Relaxed structures: GeCrTe3

In a sheet of GeCrTe3, every Cr atom was replaced by Mo or W. Each began in the structure of GeCrTe3, and the atoms and the in-plane lattice relaxed within its symmetry.

A sheet of GeMoTe3, spin-polarized, unstable to distortion according to a learned potential, relaxed in PBEsol (SIESTA) (doubtful):
10
Lattice="-6.9121 0 0 3.456 -5.9861 0 0 0 16.4609" pbc="T T F"
Te -2.172 -3.761 6.45
Te 1.284 -2.225 6.45
Te -2.569 0 6.45
Ge 0 0 7.019
Mo 0 -3.991 8.23
Mo -3.456 -1.995 8.23
Ge 0 0 9.442
Te 2.172 -3.761 10.011
Te -1.284 -2.225 10.011
Te -4.343 0 10.011

A sheet of GeWTe3, unstable to distortion according to a learned potential, relaxed in PBEsol (VASP):
10
Lattice="-6.713 0 0 3.3565 -5.8137 0 0 0 16.4609" pbc="T T F"
Te -2.121 -3.674 6.441
Te 1.235 -2.14 6.441
Te -2.471 0 6.441
Ge 0 0 7.032
W 0 -3.876 8.23
W -3.357 -1.938 8.23
Ge 0 0 9.429
Te 2.121 -3.674 10.02
Te -1.235 -2.14 10.02
Te -4.242 0 10.02

A sheet of GeWTe3, held on the lattice of GeCrTe3, relaxed in PBEsol (VASP):
10
Lattice="-6.7847 0 0 3.3924 -5.8758 0 0 0 16.4001" pbc="T T F"
Te -2.148 -3.72 6.441
Te 1.244 -2.155 6.441
Te -2.489 0 6.441
Ge 0 0 7
W 0 -3.917 8.2
W -3.392 -1.959 8.2
Ge 0 0 9.4
Te 2.148 -3.72 9.96
Te -1.244 -2.155 9.96
Te -4.296 0 9.96
